Relaxed structures: BaSe3

One point defect at a time was put into BaSe3: Se vacancy (6-fold site); Se interstitial. The perfect cell has 32 atoms. Its lattice was held, and the atoms relaxed.

BaSe3 (P-421m), relaxed in optB88-vdW (CP2K):
{"group": "P-42_1m", "cell": {"a": 7.441, "c": 4.276}, "sites": [["Ba", "2a", 0, 0, 0], ["Se", "2c", 0, 0.5, 0.8327], ["Se", "4e", 0.194, 0.306, 0.5148]]}

A neutral Se vacancy (6-fold site) in BaSe3 (P-421m), 32-atom cell, relaxed in r2SCAN (VASP):
{"group": "Imm2", "cell": {"a": 10.401, "b": 10.401, "c": 17.122}, "sites": [["Ba", "8e", 0.2462, 0.2471, 0.9998], ["Ba", "8e", 0.247, 0.2483, 0.7501], ["Se", "2a", 0, 0, 0.047], ["Se", "2a", 0, 0, 0.2942], ["Se", "2a", 0, 0, 0.5396], ["Se", "2b", 0, 0.5, 0.2096], ["Se", "2b", 0, 0.5, 0.4589], ["Se", "2b", 0, 0.5, 0.7074], ["Se", "2b", 0, 0.5, 0.9573], ["Se", "4c", 0.1169, 0, 0.862], ["Se", "4c", 0.1908, 0, 0.6164], ["Se", "4c", 0.1911, 0, 0.1243], ["Se", "4c", 0.1913, 0, 0.3708], ["Se", "4d", 0, 0.3089, 0.6304], ["Se", "4d", 0, 0.3089, 0.1329], ["Se", "4d", 0, 0.309, 0.8815], ["Se", "4d", 0, 0.3121, 0.3798]]}

A neutral Se vacancy (6-fold site) in BaSe3 (P-421m), 32-atom cell, relaxed in PBEsol (VASP):
{"group": "Imm2", "cell": {"a": 10.212, "b": 10.212, "c": 16.536}, "sites": [["Ba", "8e", 0.2464, 0.2463, 0.9996], ["Ba", "8e", 0.2482, 0.2481, 0.7498], ["Se", "2a", 0, 0, 0.0446], ["Se", "2a", 0, 0, 0.2905], ["Se", "2a", 0, 0, 0.5357], ["Se", "2b", 0, 0.5, 0.2125], ["Se", "2b", 0, 0.5, 0.4635], ["Se", "2b", 0, 0.5, 0.7106], ["Se", "2b", 0, 0.5, 0.96], ["Se", "4c", 0.1187, 0, 0.8655], ["Se", "4c", 0.1933, 0, 0.1281], ["Se", "4c", 0.1933, 0, 0.3734], ["Se", "4c", 0.1944, 0, 0.6172], ["Se", "4d", 0, 0.3064, 0.1298], ["Se", "4d", 0, 0.3069, 0.6273], ["Se", "4d", 0, 0.307, 0.8784], ["Se", "4d", 0, 0.3102, 0.3777]]}

A neutral Se vacancy (6-fold site) in BaSe3 (P-421m), 32-atom cell, relaxed in optB88-vdW (CP2K):
{"group": "Imm2", "cell": {"a": 10.523, "b": 10.523, "c": 17.103}, "sites": [["Ba", "8e", 0.2466, 0.2468, 0.9997], ["Ba", "8e", 0.2467, 0.2474, 0.7499], ["Se", "2a", 0, 0, 0.0458], ["Se", "2a", 0, 0, 0.2919], ["Se", "2a", 0, 0, 0.5376], ["Se", "2b", 0, 0.5, 0.2117], ["Se", "2b", 0, 0.5, 0.4612], ["Se", "2b", 0, 0.5, 0.7093], ["Se", "2b", 0, 0.5, 0.9595], ["Se", "4c", 0.1194, 0, 0.863], ["Se", "4c", 0.1941, 0, 0.3712], ["Se", "4c", 0.1945, 0, 0.6163], ["Se", "4c", 0.1946, 0, 0.1254], ["Se", "4d", 0, 0.3057, 0.1322], ["Se", "4d", 0, 0.3057, 0.6295], ["Se", "4d", 0, 0.3065, 0.8807], ["Se", "4d", 0, 0.3098, 0.3788]]}

A neutral Se interstitial in BaSe3 (P-421m), 32-atom cell, relaxed in r2SCAN (VASP):
33
Lattice="-7.3544 0 -7.3544 -7.3544 0 7.3544 7.3544 8.5609 0" pbc="T T T"
Se -2.243 6.344 -5.995
Se -5.999 2.227 -5.045
Se 0.073 7.788 -3.763
Se -7.37 3.641 -3.674
Ba -3.752 4.298 -3.653
Se -1.274 6.336 -2.416
Se -8.696 1.953 -2.348
Se -1.385 2.212 -2.304
Se -5.049 2.05 -1.459
Se -5.15 6.228 -1.409
Se 2.305 6.344 -1.447
Se -2.609 8.391 -1.08
Se -3.605 0.754 -0.084
Ba -7.369 4.233 -0.108
Se -3.694 4.965 0.005
Se 3.694 5.037 -0.029
Ba -7.098 0.007 0.056
Ba -0.037 4.298 0.062
Se -11.313 1.229 0.269
Se -2.231 2.05 1.359
Se -9.612 2.298 1.517
Se -2.281 6.228 1.46
Se -5.908 2.256 2.218
Se -5.88 6.481 2.19
Se 1.414 6.468 2.251
Ba -3.746 0.007 3.408
Se -7.336 3.526 3.646
Se 0.026 7.813 3.639
Ba -3.582 4.233 3.679
Ba -3.662 8.531 3.682
Se -1.388 6.509 5.052
Se -5.206 2.298 5.923
Ba -0.018 8.531 7.327

A neutral Se interstitial in BaSe3 (P-421m), 32-atom cell, relaxed in PBEsol (VASP):
33
Lattice="-7.2208 0 -7.2208 -7.2208 0 7.2208 7.2208 8.2678 0" pbc="T T T"
Se -2.186 6.15 -5.87
Se -5.916 2.049 -4.927
Se 0.078 7.61 -3.701
Se -7.236 3.613 -3.608
Ba -3.712 4.152 -3.593
Se -1.238 6.037 -2.385
Se -8.592 1.781 -2.252
Se -1.38 2.122 -2.243
Se -4.982 2.022 -1.447
Se -5.066 6.078 -1.414
Se 2.247 6.15 -1.437
Se -2.542 8.067 -1.081
Se -3.537 0.674 -0.086
Ba -7.225 4.087 -0.113
Se -3.628 4.768 0.005
Se 3.629 4.796 -0.031
Ba -6.964 0.012 0.07
Ba -0.03 4.152 0.088
Se -11.155 1.166 0.311
Se -2.176 2.022 1.359
Se -2.208 6.078 1.443
Se -9.405 2.234 1.514
Se -5.756 6.22 2.133
Se -5.78 2.168 2.157
Se 1.429 6.236 2.169
Ba -3.693 0.012 3.341
Se -7.204 3.501 3.581
Ba -3.51 4.087 3.603
Se 0.044 7.612 3.555
Ba -3.586 8.236 3.633
Se -1.353 6.219 4.952
Se -5.137 2.234 5.782
Ba -0.035 8.236 7.184

A neutral Se interstitial in BaSe3 (P-421m), 32-atom cell, relaxed in optB88-vdW (CP2K):
33
Lattice="-7.4412 0 -7.4412 -7.4412 0 7.4412 7.4412 8.5515 0" pbc="T T T"
Se -2.249 6.352 -6.034
Se -6.065 2.18 -5.109
Se 0.082 7.849 -3.815
Se -7.459 3.69 -3.715
Ba -3.815 4.29 -3.701
Se -1.283 6.28 -2.451
Se -8.822 1.895 -2.352
Se -1.43 2.204 -2.304
Se -5.137 2.058 -1.496
Se -5.228 6.249 -1.452
Se 2.301 6.352 -1.484
Se -2.611 8.322 -1.122
Se -3.644 0.718 -0.089
Ba -7.458 4.232 -0.12
Se -3.742 4.941 0.008
Se 3.736 5.012 -0.028
Ba -7.185 0.021 0.085
Ba -0.033 4.29 0.081
Se -11.458 1.207 0.284
Se -2.237 2.058 1.403
Se -2.282 6.249 1.494
Se -9.689 2.286 1.56
Se -5.946 2.277 2.213
Se -5.93 6.472 2.197
Se 1.456 6.456 2.252
Ba -3.819 0.021 3.452
Se -7.426 3.564 3.692
Ba -3.613 4.232 3.725
Se 0.027 7.841 3.681
Ba -3.701 8.519 3.728
Se -1.425 6.481 5.133
Se -5.294 2.286 5.956
Ba -0.02 8.519 7.408
